Relaxed structures: Mo3VSe4Te4

In Mo3VSe4Te4, every V atom was replaced by Ti or Ta. Each began in the structure of Mo3VSe4Te4, and the atoms and the lattice relaxed within its symmetry.

Mo3TiSe4Te4 (Pm), relaxed in r2SCAN+rVV10 (VASP):
{"group": "Pm", "cell": {"a": 6.027, "b": 3.423, "c": 13.865, "beta": 91.99}, "sites": [["Mo", "1a", 0.3456, 0, 0.7514], ["Mo", "1a", 0.6575, 0, 0.2484], ["Mo", "1b", 0.8235, 0.5, 0.7525], ["Se", "1a", 0.3183, 0, 0.1317], ["Se", "1a", 0.6599, 0, 0.6338], ["Se", "1a", 0.6762, 0, 0.8701], ["Se", "1b", 0.8439, 0.5, 0.3589], ["Te", "1a", 0.3498, 0, 0.3893], ["Te", "1b", 0.153, 0.5, 0.6218], ["Te", "1b", 0.1771, 0.5, 0.8822], ["Te", "1b", 0.816, 0.5, 0.1141], ["Ti", "1b", 0.1792, 0.5, 0.2457]]}

Mo3TiSe4Te4 (Pm), relaxed in rev-vdW-DF2 (VASP):
{"group": "Pm", "cell": {"a": 6.008, "b": 3.408, "c": 13.736, "beta": 92.03}, "sites": [["Mo", "1a", 0.3464, 0, 0.7514], ["Mo", "1a", 0.6597, 0, 0.2484], ["Mo", "1b", 0.8252, 0.5, 0.7528], ["Se", "1a", 0.3171, 0, 0.1297], ["Se", "1a", 0.6607, 0, 0.6314], ["Se", "1a", 0.6775, 0, 0.8726], ["Se", "1b", 0.8435, 0.5, 0.3621], ["Te", "1a", 0.3493, 0, 0.3909], ["Te", "1b", 0.1536, 0.5, 0.6193], ["Te", "1b", 0.179, 0.5, 0.8851], ["Te", "1b", 0.8151, 0.5, 0.1109], ["Ti", "1b", 0.1729, 0.5, 0.2453]]}

Mo3TaSe4Te4 (Pm), relaxed in rev-vdW-DF2 (VASP):
{"group": "Pm", "cell": {"a": 5.98, "b": 3.437, "c": 13.671, "beta": 91.74}, "sites": [["Mo", "1a", 0.3456, 0, 0.7506], ["Mo", "1a", 0.6647, 0, 0.2489], ["Mo", "1b", 0.8247, 0.5, 0.7519], ["Se", "1a", 0.3253, 0, 0.1291], ["Se", "1a", 0.6624, 0, 0.6303], ["Se", "1a", 0.6764, 0, 0.8721], ["Se", "1b", 0.8374, 0.5, 0.3671], ["Ta", "1b", 0.1641, 0.5, 0.2479], ["Te", "1a", 0.3485, 0, 0.3901], ["Te", "1b", 0.1555, 0.5, 0.618], ["Te", "1b", 0.1779, 0.5, 0.8848], ["Te", "1b", 0.8176, 0.5, 0.1092]]}
